Crystal record: Pb6Hg2TeSSe6 (I4mm)

Pb6Hg2TeSSe6 was modelled from Pb3CdSSe3 (P4mm; itself made from Pb4SSe3 by substitution) by replacing 50% of the S by Te in an ordered pattern, then replacing Cd by Hg.

We optimised the atoms and lattice with plane-wave r2SCAN in VASP, keeping the symmetry. For comparison we relaxed it with PBEsol (GPAW) and the machine-learned potential SevenNet-0.

Computing times, on virtual CPUs of a shared Intel Xeon server
Method | k-points | One run
r2SCAN (VASP) | 5×5×5 | not given
r2SCAN (GPAW) | 5×5×5 | 59 min on 8 CPUs
PBEsol (GPAW) | 5×5×5 | 8.5 min on 8 CPUs
MS-B86bl (VASP) | 5×5×5 | not given
HSE06 (VASP) | 3×3×3 | not given
SevenNet-0 | n/a | under 1 s on 1 CPU
One run is the wall time to compute the 16-atom cell from scratch, at fixed geometry with those k-points, plus any analysis of its bands, orbitals and charges, which differs between methods.

A machine-learned potential finds that this structure, once disturbed, distorts and gains at least 20 meV per atom. The formation energy's elemental references include the S8 molecule. The density of states is a broadened average over interpolated bands, and can be 20% or more from the value at the Fermi level itself.

Formation energy (eV/atom): r2SCAN gives −0.470, PBEsol gives −0.371, SevenNet-0 gives −0.395
Volume per atom (Å³): r2SCAN gives 28.54, PBEsol gives 27.31, SevenNet-0 gives 29.27
Density of states within 0.4 eV of E_F (states/eV per atom): r2SCAN gives 0.21, PBEsol gives 0.23

It has no band gap in r2SCAN.

At 0 K, SevenNet-0 finds it unstable, with imaginary vibration at the zone centre (down to 53i cm⁻¹).

data_Pb6Hg2TeSSe6
_symmetry_space_group_name_H-M 'I4mm'
_symmetry_Int_Tables_number 107
_cell_length_a 6.149
_cell_length_b 6.149
_cell_length_c 24.157
_cell_angle_alpha 90
_cell_angle_beta 90
_cell_angle_gamma 90
loop_
_atom_site_label
_atom_site_fract_x
_atom_site_fract_y
_atom_site_fract_z
Te1 0 0 0.2582
S1 0 0 0.7527
Se1 0 0.5 0.1253
Se2 0 0 0.9932
Se3 0 0 0.4959
Se4 0 0.5 0.375
Hg1 0 0 0.3809
Hg2 0 0 0.8702
Pb1 0 0 0.1187
Pb2 0 0 0.6313
Pb3 0 0.5 0.4961
Pb4 0 0.5 0.253